Orthorhombic GeCSi4 from first principles

GeCSi4 was built from GeSi2 (I-4m2; itself made from Si by substitution) by replacing 50% of the Ge by Sn in an ordered pattern, then replacing Sn by C.

r2SCAN: meta-GGA DFT (VASP), gave the structure
LDA: plane-wave DFT (GPAW), relaxed for itself
PET-OMAD-S: machine-learned potential, relaxed for itself
TPSS: meta-GGA DFT (VASP), at the r2SCAN geometry

Computing times, on virtual CPUs of a shared server
Method | k-points | One run
r2SCAN (VASP) | 6×6×6 | not given
LDA (GPAW) | 6×6×6 | 5 min on 4 CPUs
TPSS (VASP) | 6×6×6 | not given
PET-OMAD-S | n/a | under 1 s on 1 CPU
One run is the wall time to compute the 12-atom cell from scratch, at fixed geometry with those k-points, plus any analysis of its bands, orbitals and charges, which differs between methods.

The formation energy's elemental references include diamond-cubic C. In r2SCAN, the valence edge lies off the points of symmetry and was only roughly located, which at times puts the hole mass 10% or more off.

data_GeCSi4
_symmetry_space_group_name_H-M 'C2221'
_symmetry_Int_Tables_number 20
_cell_length_a 5.148
_cell_length_b 15.05
_cell_length_c 5.085
_cell_angle_alpha 90
_cell_angle_beta 90
_cell_angle_gamma 90
loop_
_atom_site_label
_atom_site_fract_x
_atom_site_fract_y
_atom_site_fract_z
Si1 0.6988 0 0
Si2 0.2886 0.1569 0.0544
Si3 0 0.2543 0.25
C1 0 0.5725 0.25
Ge1 0 0.0854 0.75

At 0 K, PET-OMAD-S finds no imaginary vibration in a supercell of 24 atoms. In r2SCAN it is unstable against its elements.

Band gap (eV): r2SCAN gives 0.59, LDA gives 0.18, TPSS gives 0.39
Formation energy (eV/atom): r2SCAN gives 0.102, LDA gives 0.106, PET-OMAD-S gives 0.085
Volume per atom (Å³): r2SCAN gives 16.42, LDA gives 16.08, PET-OMAD-S gives 16.28
Bulk modulus (GPa): PET-OMAD-S gives 111
Harmonic-mean electron mass (m_e): r2SCAN gives 0.293
Harmonic-mean hole mass (m_e): r2SCAN gives 0.39, TPSS gives 0.36

In r2SCAN the gap is indirect; the valence edge is mainly Si p and Ge p; the conduction edge is mainly Si p and Ge s. The tight-binding model GFN1-xTB disagrees on the volume per atom, giving 17.84 Å³.